Magnetic moments of CdMnFeO4 (Pnma)

The starting structure is that of CaFe2O4 (Pnma), with the Fe on one of its sites replaced by Mn, and Ca replaced by Cd.

Method
VASP relaxed the atoms and the lattice in PBE+U, with PBE PAW potentials (O, Mn_pv, Fe_pv, Cd), a 520 eV cutoff, Gaussian smearing of 0.05 eV, U = 3.9 eV on Mn d, U = 5.3 eV on Fe d and 3×7×2 k-points along the computed cell's own vectors. r2SCAN was run once at that geometry, with no U, from the same starting spins. The spins are collinear and spin–orbit coupling is left out, so no moment has an orbital part. An atom's moment is the part within a sphere round it, so the atoms' moments needn't add up to the cell's. In a test, such moments on V to Ni lay typically 0.2 to 0.4 μB from measured ordered moments. In a test, a search of spin orders like the one below ended with antiparallel spins for three in four known antiferromagnets, and with parallel ones for seven in eight ferromagnets.

Computing times, on virtual CPUs of a shared Intel Xeon server
Method | k-points | Work | Runs | Total CPU time
PBE+U (VASP) | 3×7×2 | 1 cell of 28 atoms, relaxed | 6 | 3.7 h
r2SCAN (VASP) | 3×7×2 | 1 cell of 28 atoms, fixed geometry | 1 | 66 min
A total includes any relaxation, mostly from another method's geometry, and further runs for band edges, spin states, other properties or references, whose cells and meshes can differ.

A machine-learned potential finds that the relaxed structure, once disturbed, distorts and gains about 13 meV per atom or more. The PBE+U formation energy is against the pure elements, each relaxed by the same method but with no U on Mn or Fe. It includes the fitted corrections of Wang et al. (2021) that the Materials Project uses: −0.687 eV for each O, −1.668 eV for each Mn and −2.256 eV for each Fe. In a test on known compounds, such values lay typically 0.05 eV per atom from measured enthalpies, and over 0.18 in one case of ten. It doesn't show whether the crystal is stable against other compounds.

Structure
The crystal is orthorhombic (Pnma). Its 28-atom cell in extended XYZ format, in Å:
28
Lattice="9.4487 0 0 0 3.0725 0 0 0 10.6135" pbc="T T T"
O 3.89 0.768 5.989
O 5.559 2.304 4.624
O 8.614 0.768 9.931
O 0.835 2.304 0.683
O 4.976 0.768 2.346
O 4.472 2.304 8.268
O 0.252 0.768 2.961
O 9.197 2.304 7.652
O 1.071 0.768 5.556
O 8.378 2.304 5.057
O 5.795 0.768 10.364
O 3.654 2.304 0.25
O 2.754 2.304 3.547
O 6.694 0.768 7.066
O 1.97 0.768 8.854
O 7.479 2.304 1.759
Mn 0.555 2.304 9.402
Mn 8.894 0.768 1.212
Mn 5.279 2.304 6.518
Mn 4.169 0.768 4.095
Fe 8.624 0.768 6.438
Fe 5.549 2.304 1.131
Fe 3.9 0.768 9.483
Fe 0.824 2.304 4.176
Cd 6.984 2.304 8.981
Cd 2.464 0.768 1.633
Cd 2.26 2.304 6.939
Cd 7.189 0.768 3.674

Spin moments in μB, in the same order of atoms:
PBE+U: 0.06 −0.06 0.06 −0.06 0.16 −0.16 0.16 −0.16 0.08 −0.08 0.08 −0.08 0.06 −0.06 −0.06 0.06 3.83 −3.83 3.83 −3.83 −4.28 4.28 −4.28 4.28 0.01 −0.01 0.01 −0.01
r2SCAN: 0.07 −0.07 0.07 −0.07 0.17 −0.17 0.17 −0.17 0.11 −0.11 0.11 −0.11 0.06 −0.06 −0.06 0.06 3.66 −3.66 3.66 −3.66 −4.08 4.08 −4.08 4.08 0.01 −0.01 0.01 −0.01

Results
Property | Method and value
Net spin moment of the 28-atom cell | PBE+U gives 0.00 μB, r2SCAN gives 0.00 μB
Formation energy | PBE+U gives −1.671 eV/atom
Volume | PBE+U gives 11.00 Å³ per atom

In PBE+U the state given has antiparallel spins that cancel, and a gap at the computed k-points. Its spins started with sizes of 5 μB on Mn and 5 μB on Fe. The crystal was first relaxed from a start with parallel spins, and two other patterns of signs were then tried at that geometry. The lower lay 36 meV per atom of Fe or Mn below the first state, so it was relaxed in its turn and is the one given. The first had parallel spins, with a net moment of 36.00 μB for this cell. An order that wasn't tried may lie lower. The relaxation kept the symmetry of the atoms and their starting spins. Any distortions of under 0.02 Å were then averaged out.